Crystal record: Fe5O2F8 (P21)

The starting structure is Materials Project mp-777737.

VASP relaxed the atoms and the lattice in PBE+U, with PBE PAW potentials (O, F, Fe_pv), a 520 eV cutoff, Gaussian smearing of 0.05 eV, U = 5.3 eV on Fe d and 3×5×3 k-points along the computed cell's own vectors. The spins are collinear and spin–orbit coupling is left out, so no moment has an orbital part. An atom's moment is the part within a sphere round it, so the atoms' moments needn't add up to the cell's. In a test, such moments on V to Ni lay typically 0.2 to 0.4 μB from measured ordered moments. In a test, a search of spin orders like the one below ended with antiparallel spins for three in four known antiferromagnets, and with parallel ones for seven in eight ferromagnets.

Computing times, on virtual CPUs of a shared server
Method | k-points | Work | Runs | Total CPU time
PBE+U (VASP) | 3×5×3 | 1 cell of 30 atoms, relaxed | 7 | 63 h
A total includes any relaxation, mostly from another method's geometry, and further runs for band edges, spin states, other properties or references, whose cells and meshes can differ.

The PBE+U formation energy is against the pure elements, each relaxed by the same method but with no U on Fe. It includes the fitted corrections of Wang et al. (2021) that the Materials Project uses: −0.687 eV for each O, −0.462 eV for each F and −2.256 eV for each Fe. In a test on known compounds, such values lay typically 0.05 eV per atom from measured enthalpies, and over 0.18 in one case of ten. It doesn't show whether the crystal is stable against other compounds.

Property | Method and value
Net spin moment of the 30-atom cell | PBE+U gives 0.00 μB
Formation energy | PBE+U gives −2.374 eV/atom
Volume | PBE+U gives 12.20 Å³ per atom

In PBE+U the state given has antiparallel spins that cancel, and a gap at the computed k-points. Its spins started with sizes of 5 μB on Fe. The crystal was first relaxed from a start with parallel spins, and two other patterns of signs were then tried at that geometry. The lower lay 76 meV per atom of Fe below the first state, so it was relaxed in its turn and is the one given. The first had parallel spins, with a net moment of 44.00 μB for this cell. An order that wasn't tried may lie lower. The relaxation kept the symmetry of the atoms and their starting spins. Any distortions of under 0.02 Å were then averaged out.

The crystal is monoclinic (P21). Its 30-atom cell in extended XYZ format, in Å:
30
Lattice="7.9993 0 0.0284 0 4.7735 0 -3.0954 0 9.5728" pbc="T T T"
O 0.577 0.952 3.054
O 6.1 0.996 1.354
O 4.326 3.339 6.547
O -1.196 3.383 8.247
F 0.369 0.934 8.876
F 3.207 0.902 5.066
F -2.026 0.994 6.983
F 3.282 1.437 8.051
F 0.565 1.357 6.149
F 0.705 1.403 0.145
F 3.403 1.46 2.165
F 5.796 1.452 4.135
F 1.697 3.289 4.535
F 6.93 3.381 2.618
F 4.535 3.321 0.726
F -0.892 3.839 5.466
F 4.339 3.744 3.452
F 1.501 3.847 7.436
F 4.199 3.79 9.457
F 1.622 3.824 1.55
Fe 5.082 2.578 8.043
Fe 5.246 2.28 2.36
Fe 2.521 2.405 6.26
Fe 2.569 2.458 0.393
Fe -0.135 2.258 4.287
Fe -0.342 4.667 7.241
Fe 5.039 4.645 5.314
Fe 2.383 0.018 3.341
Fe -0.178 0.191 1.558
Fe 2.335 0.071 9.208

Spin moments in μB, in the same order of atoms:
PBE+U: −0.19 0.06 0.19 −0.06 −0.04 −0.01 −0.03 0.02 −0.02 0.00 0.05 0.06 0.01 0.03 0.04 −0.06 0.02 −0.05 0.00 −0.02 4.26 4.32 3.77 3.76 3.73 −4.32 −3.73 −3.77 −4.26 −3.76